Relaxed structures: Sb2SeTe2

Shear strain was applied to Sb2SeTe2 between [1-100] and [0001]. The strain is the decrease of the right angle between them, in hundredths of a radian. Only the atoms relaxed in the strained cells.

Sb2SeTe2 (R-3m), relaxed in optB88-vdW (VASP):
{"group": "R-3m", "cell": {"a": 4.258, "c": 30.205}, "sites": [["Sb", "6c", 0, 0, 0.3931], ["Se", "3a", 0, 0, 0], ["Te", "6c", 0, 0, 0.2155]]}

Sb2SeTe2 (R-3m), relaxed in sX-LDA (VASP):
{"group": "R-3m", "cell": {"a": 4.136, "c": 29.265}, "sites": [["Sb", "6c", 0, 0, 0.3928], ["Se", "3a", 0, 0, 0], ["Te", "6c", 0, 0, 0.2157]]}

Sb2SeTe2 (R-3m), relaxed in LDA (CP2K):
{"group": "R-3m", "cell": {"a": 4.182, "c": 29.208}, "sites": [["Sb", "6c", 0, 0, 0.3932], ["Se", "3a", 0, 0, 0], ["Te", "6c", 0, 0, 0.2141]]}

Sb2SeTe2 (R-3m), +2.25% shear strain between [1-100] and [0001], relaxed in r2SCAN+D3(BJ) (our DFT code):
{"group": "C2/m", "cell": {"a": 7.267, "b": 4.196, "c": 10.36, "beta": 102.23}, "sites": [["Sb", "4i", 0.1127, 0.5, 0.8241], ["Se", "2a", 0, 0, 0], ["Te", "4i", 0.2272, 0, 0.6535]]}

Sb2SeTe2 (R-3m), +2.25% shear strain between [1-100] and [0001], relaxed in rVV10 (our DFT code):
{"group": "C2/m", "cell": {"a": 7.444, "b": 4.298, "c": 10.3, "beta": 102.65}, "sites": [["Sb", "4i", 0.1101, 0.5, 0.8188], ["Se", "2a", 0, 0, 0], ["Te", "4i", 0.2229, 0, 0.6443]]}

Sb2SeTe2 (R-3m), +2.25% shear strain between [1-100] and [0001], relaxed in optPBE-vdW (VASP):
{"group": "C2/m", "cell": {"a": 7.401, "b": 4.273, "c": 10.515, "beta": 102.28}, "sites": [["Sb", "4i", 0.1124, 0.5, 0.8233], ["Se", "2a", 0, 0, 0], ["Te", "4i", 0.2268, 0, 0.6524]]}

Sb2SeTe2 (R-3m), +2.25% shear strain between [1-100] and [0001], relaxed in r2SCAN+rVV10 (VASP):
{"group": "C2/m", "cell": {"a": 7.281, "b": 4.204, "c": 10.377, "beta": 102.23}, "sites": [["Sb", "4i", 0.1128, 0.5, 0.8245], ["Se", "2a", 0, 0, 0], ["Te", "4i", 0.2271, 0, 0.6533]]}

Sb2SeTe2 (R-3m), +2.25% shear strain between [1-100] and [0001], relaxed in HSE06+D3(BJ) (our DFT code):
{"group": "C2/m", "cell": {"a": 7.148, "b": 4.126, "c": 9.961, "beta": 102.55}, "sites": [["Sb", "4i", 0.1105, 0.5, 0.8199], ["Se", "2a", 0, 0, 0], ["Te", "4i", 0.2223, 0, 0.6426]]}

Sb2SeTe2 (R-3m), +2.25% shear strain between [1-100] and [0001], relaxed in sX-LDA (VASP):
{"group": "C2/m", "cell": {"a": 7.164, "b": 4.136, "c": 9.998, "beta": 102.53}, "sites": [["Sb", "4i", 0.1113, 0.5, 0.8218], ["Se", "2a", 0, 0, 0], ["Te", "4i", 0.2244, 0, 0.6476]]}

Sb2SeTe2 (R-3m), +2.25% shear strain between [1-100] and [0001], relaxed in LDA (CP2K):
{"group": "C2/m", "cell": {"a": 7.244, "b": 4.182, "c": 9.979, "beta": 102.71}, "sites": [["Sb", "4i", 0.1106, 0.5, 0.8205], ["Se", "2a", 0, 0, 0], ["Te", "4i", 0.2223, 0, 0.6426]]}

Sb2SeTe2 (R-3m), +4.5% shear strain between [1-100] and [0001], relaxed in r2SCAN+D3(BJ) (our DFT code):
{"group": "C2/m", "cell": {"a": 7.269, "b": 4.196, "c": 10.308, "beta": 101.0}, "sites": [["Sb", "4i", 0.1183, 0.5, 0.8245], ["Se", "2a", 0, 0, 0], ["Te", "4i", 0.2376, 0, 0.6539]]}

Sb2SeTe2 (R-3m), +4.5% shear strain between [1-100] and [0001], relaxed in rVV10 (our DFT code):
{"group": "C2/m", "cell": {"a": 7.446, "b": 4.298, "c": 10.247, "beta": 101.42}, "sites": [["Sb", "4i", 0.1153, 0.5, 0.8194], ["Se", "2a", 0, 0, 0], ["Te", "4i", 0.2326, 0, 0.645]]}

Sb2SeTe2 (R-3m), +4.5% shear strain between [1-100] and [0001], relaxed in optPBE-vdW (VASP):
{"group": "C2/m", "cell": {"a": 7.403, "b": 4.273, "c": 10.463, "beta": 101.05}, "sites": [["Sb", "4i", 0.1178, 0.5, 0.8237], ["Se", "2a", 0, 0, 0], ["Te", "4i", 0.2371, 0, 0.6528]]}

Sb2SeTe2 (R-3m), +4.5% shear strain between [1-100] and [0001], relaxed in r2SCAN+rVV10 (VASP):
{"group": "C2/m", "cell": {"a": 7.283, "b": 4.204, "c": 10.326, "beta": 101.0}, "sites": [["Sb", "4i", 0.1184, 0.5, 0.8249], ["Se", "2a", 0, 0, 0], ["Te", "4i", 0.2375, 0, 0.6538]]}

Sb2SeTe2 (R-3m), +4.5% shear strain between [1-100] and [0001], relaxed in HSE06+D3(BJ) (our DFT code):
{"group": "C2/m", "cell": {"a": 7.149, "b": 4.126, "c": 9.911, "beta": 101.32}, "sites": [["Sb", "4i", 0.1157, 0.5, 0.8205], ["Se", "2a", 0, 0, 0], ["Te", "4i", 0.2319, 0, 0.6435]]}

Sb2SeTe2 (R-3m), +4.5% shear strain between [1-100] and [0001], relaxed in sX-LDA (VASP):
{"group": "C2/m", "cell": {"a": 7.165, "b": 4.136, "c": 9.947, "beta": 101.3}, "sites": [["Sb", "4i", 0.1169, 0.5, 0.8223], ["Se", "2a", 0, 0, 0], ["Te", "4i", 0.2346, 0, 0.6483]]}

Sb2SeTe2 (R-3m), +4.5% shear strain between [1-100] and [0001], relaxed in LDA (CP2K):
{"group": "C2/m", "cell": {"a": 7.245, "b": 4.182, "c": 9.928, "beta": 101.49}, "sites": [["Sb", "4i", 0.1158, 0.5, 0.8212], ["Se", "2a", 0, 0, 0], ["Te", "4i", 0.232, 0, 0.6435]]}

Sb2SeTe2 (R-3m), +6.75% shear strain between [1-100] and [0001], relaxed in r2SCAN+D3(BJ) (our DFT code):
{"group": "C2/m", "cell": {"a": 7.271, "b": 4.196, "c": 10.258, "beta": 99.77}, "sites": [["Sb", "4i", 0.1246, 0.5, 0.8249], ["Se", "2a", 0, 0, 0], ["Te", "4i", 0.2488, 0, 0.6544]]}

Sb2SeTe2 (R-3m), +6.75% shear strain between [1-100] and [0001], relaxed in rVV10 (our DFT code):
{"group": "C2/m", "cell": {"a": 7.448, "b": 4.298, "c": 10.196, "beta": 100.19}, "sites": [["Sb", "4i", 0.1214, 0.5, 0.8201], ["Se", "2a", 0, 0, 0], ["Te", "4i", 0.2435, 0, 0.646]]}

Sb2SeTe2 (R-3m), +6.75% shear strain between [1-100] and [0001], relaxed in optPBE-vdW (VASP):
{"group": "C2/m", "cell": {"a": 7.405, "b": 4.273, "c": 10.411, "beta": 99.82}, "sites": [["Sb", "4i", 0.1241, 0.5, 0.8241], ["Se", "2a", 0, 0, 0], ["Te", "4i", 0.2483, 0, 0.6533]]}

Sb2SeTe2 (R-3m), +6.75% shear strain between [1-100] and [0001], relaxed in optB88-vdW (VASP):
{"group": "C2/m", "cell": {"a": 7.38, "b": 4.258, "c": 10.207, "beta": 100.05}, "sites": [["Sb", "4i", 0.1227, 0.5, 0.8222], ["Se", "2a", 0, 0, 0], ["Te", "4i", 0.2454, 0, 0.6482]]}

Sb2SeTe2 (R-3m), +6.75% shear strain between [1-100] and [0001], relaxed in r2SCAN+rVV10 (VASP):
{"group": "C2/m", "cell": {"a": 7.285, "b": 4.204, "c": 10.275, "beta": 99.77}, "sites": [["Sb", "4i", 0.1247, 0.5, 0.8253], ["Se", "2a", 0, 0, 0], ["Te", "4i", 0.2488, 0, 0.6543]]}

Sb2SeTe2 (R-3m), +6.75% shear strain between [1-100] and [0001], relaxed in HSE06+D3(BJ) (our DFT code):
{"group": "C2/m", "cell": {"a": 7.151, "b": 4.126, "c": 9.861, "beta": 100.09}, "sites": [["Sb", "4i", 0.1222, 0.5, 0.8214], ["Se", "2a", 0, 0, 0], ["Te", "4i", 0.2432, 0, 0.6446]]}

Sb2SeTe2 (R-3m), +6.75% shear strain between [1-100] and [0001], relaxed in sX-LDA (VASP):
{"group": "C2/m", "cell": {"a": 7.168, "b": 4.136, "c": 9.897, "beta": 100.07}, "sites": [["Sb", "4i", 0.1235, 0.5, 0.8231], ["Se", "2a", 0, 0, 0], ["Te", "4i", 0.2459, 0, 0.6492]]}

Sb2SeTe2 (R-3m), +6.75% shear strain between [1-100] and [0001], relaxed in LDA (CP2K):
{"group": "C2/m", "cell": {"a": 7.247, "b": 4.182, "c": 9.878, "beta": 100.26}, "sites": [["Sb", "4i", 0.1221, 0.5, 0.8221], ["Se", "2a", 0, 0, 0], ["Te", "4i", 0.2432, 0, 0.6447]]}
